Relaxed structures: K2AgCoH6

Films of K2AgCoH6 with (11-20) faces were cut to different thicknesses. Each has the bulk's composition, and bare surfaces. Indices refer to the conventional cell of the ordered crystal (P-3m1). The in-plane lattice was held at the bulk's, and all atoms relaxed.

K2AgCoH6 (P-3m1), relaxed in r2SCAN+rVV10:
{"group": "P-3m1", "cell": {"a": 5.546, "c": 5.049}, "sites": [["Ag", "1b", 0, 0, 0.5], ["Co", "1a", 0, 0, 0], ["H", "6i", 0.135, 0.2701, 0.1705], ["K", "2d", "1/3", "2/3", 0.7759]]}

The (11-20) surface of K2AgCoH6 (P-3m1), 8.4 Å film, relaxed in HSE06:
30
Lattice="5.1203 0 0 0 9.8178 0 0 0 20.826" pbc="T T F"
H 0.848 4.258 6.559
H 4.273 5.559 6.559
Ag 2.56 4.909 7.08
H 4.207 3.636 7.709
Co 0 4.909 7.732
H 0.913 6.182 7.709
K 1.072 1.93 7.79
K 4.048 7.887 7.79
H 0.851 4.262 8.847
H 4.269 5.556 8.847
H 4.211 0.585 9.281
H 0.909 9.232 9.281
Co 0 0 10.413
Ag 2.56 0 10.413
H 0.775 1.343 10.413
K 3.876 3.447 10.413
K 1.244 6.371 10.413
H 4.345 8.474 10.413
H 4.211 0.585 11.545
H 0.909 9.232 11.545
H 0.851 4.262 11.979
H 4.269 5.556 11.979
K 1.072 1.93 13.036
K 4.048 7.887 13.036
H 4.207 3.636 13.117
Co 0 4.909 13.094
H 0.913 6.182 13.117
Ag 2.56 4.909 13.746
H 0.848 4.258 14.267
H 4.273 5.559 14.267

The (11-20) surface of K2AgCoH6 (P-3m1), 8.4 Å film, relaxed in PBEsol:
30
Lattice="5.0265 0 0 0 9.6806 0 0 0 20.826" pbc="T T F"
H 0.819 4.227 6.59
H 4.208 5.453 6.59
Ag 2.513 4.84 7.315
H 4.119 3.57 7.714
H 0.907 6.111 7.714
K 1.109 1.891 7.799
Co 0 4.84 7.772
K 3.918 7.79 7.799
H 0.838 4.186 8.894
H 4.189 5.494 8.894
H 4.134 0.605 9.286
H 0.893 9.076 9.286
Co 0 0 10.413
Ag 2.513 0 10.413
H 0.785 1.332 10.413
K 3.759 3.372 10.413
K 1.267 6.309 10.413
H 4.242 8.348 10.413
H 4.134 0.605 11.54
H 0.893 9.076 11.54
H 0.838 4.186 11.932
H 4.189 5.494 11.932
K 1.109 1.891 13.027
K 3.918 7.79 13.027
H 4.119 3.57 13.112
Co 0 4.84 13.054
H 0.907 6.111 13.112
Ag 2.513 4.84 13.511
H 0.819 4.227 14.236
H 4.208 5.453 14.236

The (11-20) surface of K2AgCoH6 (P-3m1), 8.4 Å film, relaxed in r2SCAN:
30
Lattice="5.0737 0 0 0 9.72 0 0 0 20.826" pbc="T T F"
H 0.834 4.222 6.573
H 4.24 5.498 6.573
Ag 2.537 4.86 7.183
H 4.174 3.579 7.715
Co 0 4.86 7.749
H 0.9 6.141 7.715
K 1.14 1.895 7.792
K 3.934 7.825 7.792
H 0.845 4.212 8.867
H 4.228 5.508 8.867
H 4.178 0.6 9.281
H 0.896 9.12 9.281
Co 0 0 10.413
Ag 2.537 0 10.413
H 0.781 1.336 10.413
K 3.801 3.39 10.413
K 1.273 6.33 10.413
H 4.293 8.384 10.413
H 4.178 0.6 11.545
H 0.896 9.12 11.545
H 0.845 4.212 11.959
H 4.228 5.508 11.959
K 1.14 1.895 13.034
K 3.934 7.825 13.034
H 4.174 3.579 13.111
Co 0 4.86 13.076
H 0.9 6.141 13.111
Ag 2.537 4.86 13.643
H 0.834 4.222 14.253
H 4.24 5.498 14.253

The (11-20) surface of K2AgCoH6 (P-3m1), 8.4 Å film, relaxed in r2SCAN+rVV10:
30
Lattice="5.0487 0 0 0 9.6056 0 0 0 20.826" pbc="T T F"
H 0.829 4.17 6.588
H 4.22 5.435 6.588
Ag 2.524 4.803 7.212
H 4.155 3.517 7.735
H 0.894 6.088 7.735
K 1.163 1.856 7.8
Co 0 4.803 7.769
K 3.886 7.749 7.8
H 0.848 4.156 8.887
H 4.201 5.45 8.887
H 4.161 0.611 9.281
H 0.888 8.994 9.281
Co 0 0 10.413
Ag 2.524 0 10.413
H 0.791 1.331 10.413
K 3.761 3.342 10.413
K 1.287 6.263 10.413
H 4.257 8.275 10.413
H 4.161 0.611 11.545
H 0.888 8.994 11.545
H 0.848 4.156 11.939
H 4.201 5.45 11.939
K 1.163 1.856 13.026
K 3.886 7.749 13.026
H 4.155 3.517 13.091
Co 0 4.803 13.057
H 0.894 6.088 13.091
Ag 2.524 4.803 13.614
H 0.829 4.17 14.238
H 4.22 5.435 14.238

The (11-20) surface of K2AgCoH6 (P-3m1), 11.2 Å film, relaxed in HSE06:
40
Lattice="5.1203 0 0 0 9.8178 0 0 0 23.6204" pbc="T T F"
H 0.852 4.285 6.606
H 4.269 5.533 6.606
Ag 2.56 4.909 7.163
K 1.13 1.928 7.721
K 3.99 7.89 7.721
H 4.235 3.62 7.755
Co 0 4.909 7.785
H 0.885 6.198 7.755
H 0.876 4.276 8.895
H 4.244 5.541 8.895
H 4.235 0.622 9.118
H 0.886 9.196 9.118
Co 0 0 10.248
Ag 2.56 0 10.33
H 0.839 1.308 10.294
H 4.282 8.51 10.294
K 4.014 3.334 10.434
K 1.107 6.484 10.434
H 4.241 0.63 11.369
H 0.879 9.188 11.369
H 0.879 4.279 12.251
H 4.241 5.539 12.251
K 1.107 1.575 13.186
K 4.014 8.243 13.186
H 4.282 3.601 13.327
Ag 2.56 4.909 13.291
H 0.839 6.217 13.327
Co 0 4.909 13.372
H 0.886 4.287 14.502
H 4.235 5.531 14.502
H 4.244 0.633 14.726
H 0.876 9.185 14.726
Co 0 0 15.836
H 0.885 1.289 15.866
K 3.99 2.981 15.899
K 1.13 6.837 15.899
H 4.235 8.529 15.866
Ag 2.56 0 16.458
H 4.269 0.624 17.014
H 0.852 9.194 17.014

The (11-20) surface of K2AgCoH6 (P-3m1), 11.2 Å film, relaxed in PBEsol:
40
Lattice="5.0265 0 0 0 9.6806 0 0 0 23.6204" pbc="T T F"
H 0.821 4.257 6.674
H 4.205 5.424 6.674
Ag 2.513 4.84 7.457
K 1.138 1.886 7.744
K 3.888 7.795 7.744
H 4.141 3.558 7.798
H 0.886 6.122 7.798
Co 0 4.84 7.861
H 0.866 4.188 8.972
H 4.16 5.492 8.972
H 4.144 0.632 9.139
H 0.883 9.048 9.139
Co 0 0 10.265
Ag 2.513 0 10.278
H 0.83 1.307 10.322
H 4.197 8.373 10.322
K 3.869 3.281 10.473
K 1.158 6.4 10.473
H 4.163 0.627 11.386
H 0.863 9.054 11.386
H 0.863 4.214 12.234
H 4.163 5.467 12.234
K 1.158 1.56 13.148
K 3.869 8.121 13.148
H 4.197 3.533 13.299
Ag 2.513 4.84 13.342
H 0.83 6.148 13.299
Co 0 4.84 13.355
H 0.883 4.208 14.481
H 4.144 5.473 14.481
H 4.16 0.652 14.648
H 0.866 9.029 14.648
Co 0 0 15.759
H 0.886 1.282 15.822
H 4.141 8.399 15.822
K 3.888 2.954 15.877
K 1.138 6.726 15.877
Ag 2.513 0 16.163
H 4.205 0.584 16.946
H 0.821 9.097 16.946

The (11-20) surface of K2AgCoH6 (P-3m1), 11.2 Å film, relaxed in r2SCAN:
40
Lattice="5.0737 0 0 0 9.72 0 0 0 23.6204" pbc="T T F"
H 0.836 4.248 6.638
H 4.238 5.472 6.638
Ag 2.537 4.86 7.289
K 1.176 1.887 7.739
K 3.898 7.833 7.739
H 4.196 3.568 7.78
Co 0 4.86 7.82
H 0.877 6.152 7.78
H 0.869 4.219 8.932
H 4.204 5.501 8.932
H 4.194 0.63 9.137
H 0.88 9.09 9.137
Co 0 0 10.267
Ag 2.537 0 10.338
H 0.833 1.309 10.315
H 4.24 8.411 10.315
K 3.914 3.295 10.45
K 1.16 6.426 10.45
H 4.208 0.633 11.392
H 0.866 9.087 11.392
H 0.866 4.227 12.229
H 4.208 5.493 12.229
K 1.16 1.565 13.17
K 3.914 8.155 13.17
H 4.24 3.551 13.305
Ag 2.537 4.86 13.282
H 0.833 6.169 13.305
Co 0 4.86 13.354
H 0.88 4.23 14.483
H 4.194 5.49 14.483
H 4.204 0.641 14.688
H 0.869 9.079 14.688
Co 0 0 15.8
H 0.877 1.292 15.84
H 4.196 8.428 15.84
K 3.898 2.973 15.882
K 1.176 6.747 15.882
Ag 2.537 0 16.332
H 4.238 0.612 16.982
H 0.836 9.108 16.982

The (11-20) surface of K2AgCoH6 (P-3m1), 11.2 Å film, relaxed in r2SCAN+rVV10:
40
Lattice="5.0487 0 0 0 9.6056 0 0 0 23.6204" pbc="T T F"
H 0.83 4.193 6.659
H 4.219 5.413 6.659
Ag 2.524 4.803 7.324
K 1.208 1.847 7.768
H 4.178 3.506 7.8
Co 0 4.803 7.843
H 0.871 6.1 7.8
K 3.841 7.758 7.768
H 0.872 4.163 8.956
H 4.177 5.443 8.956
H 4.175 0.635 9.156
H 0.874 8.971 9.156
Co 0 0 10.285
H 0.836 1.307 10.335
H 4.212 8.298 10.335
Ag 2.524 0 10.395
K 3.871 3.252 10.453
K 1.177 6.354 10.453
H 4.188 0.638 11.415
H 0.86 8.968 11.415
H 0.86 4.165 12.206
H 4.188 5.441 12.206
K 1.177 1.551 13.167
Ag 2.524 4.803 13.225
K 3.871 8.055 13.167
H 4.212 3.495 13.285
Co 0 4.803 13.335
H 0.836 6.11 13.285
H 0.874 4.168 14.464
H 4.175 5.438 14.464
H 4.177 0.64 14.664
H 0.872 8.965 14.664
Co 0 0 15.777
H 0.871 1.297 15.82
H 4.178 8.308 15.82
K 3.841 2.955 15.852
K 1.208 6.65 15.852
Ag 2.524 0 16.297
H 4.219 0.61 16.962
H 0.83 8.996 16.962
